Computed properties of CaIn2GeCl6 (R3)

CaIn2GeCl6 was derived from CaIn2PbCl6 (R3) by replacing Pb by Ge.

The geometry is from HSE06 (VASP, 520 eV cutoff) under symmetry constraints. Values from r2SCAN (VASP) and the machine-learned potential PET-OMAD-S follow a separate relaxation.

Computing times, on virtual CPUs of a shared Intel Xeon server
Method | k-points | One run
HSE06 (VASP) | 2×2×2 | not given
r2SCAN (VASP) | 4×4×4 | not given
MS2 (GPAW) | 4×4×4 | 7.8 min on 2 CPUs
mTASK (VASP) | 4×4×4 | not given
r2SCAN0 (VASP) | 2×2×2 | not given
PET-OMAD-S | n/a | under 1 s on 1 CPU
One run is the wall time to compute the 10-atom cell from scratch, at fixed geometry with those k-points, plus any analysis of its bands, orbitals and charges, which differs between methods. Semilocal runs correct the energies, forces and stresses of HSE06 (VASP) for a coarse k-mesh, and a single run's time leaves them out.

The HSE06 k-mesh is coarse, which can put its gap about 0.05 eV off.

{"space_group": "R3 (No. 146, hexagonal axes)", "abc_angstrom": [7.494, 7.494, 18.46], "angles": [90, 90, 120], "sites": [["Cl", "9b", 0.0175, 0.5766, 0.2559], ["Cl", "9b", 0.0914, 0.3232, 0.0917], ["Ca", "3a", 0, 0, 0.9993], ["In", "3a", 0, 0, 0.2205], ["In", "3a", 0, 0, 0.7218], ["Ge", "3a", 0, 0, 0.5011]]}

Ca has 6 Cl at 2.73 to 2.75 Å; In has 6 Cl at 3.21 to 3.31 Å; Ge has 6 Cl at 2.67 to 2.69 Å.

At 0 K, PET-OMAD-S finds no imaginary vibration in a supercell of 80 atoms.

Band gap (eV): HSE06 gives 4.39, r2SCAN gives 3.75
Formation energy (eV/atom): HSE06 gives −1.313, r2SCAN gives −1.425, PET-OMAD-S gives −1.271
Volume per atom (Å³): HSE06 gives 29.93, r2SCAN gives 29.21, PET-OMAD-S gives 28.31
Bulk modulus (GPa): PET-OMAD-S gives 23
Harmonic-mean electron mass (m_e): HSE06 gives 0.844, r2SCAN gives 0.906
Harmonic-mean hole mass (m_e): r2SCAN gives 1.96

In HSE06 the gap is direct; the valence edge is mainly Cl p and In s. Local-orbital AM05 in the program SIESTA disagrees on the harmonic-mean hole mass, giving 3.78 m_e.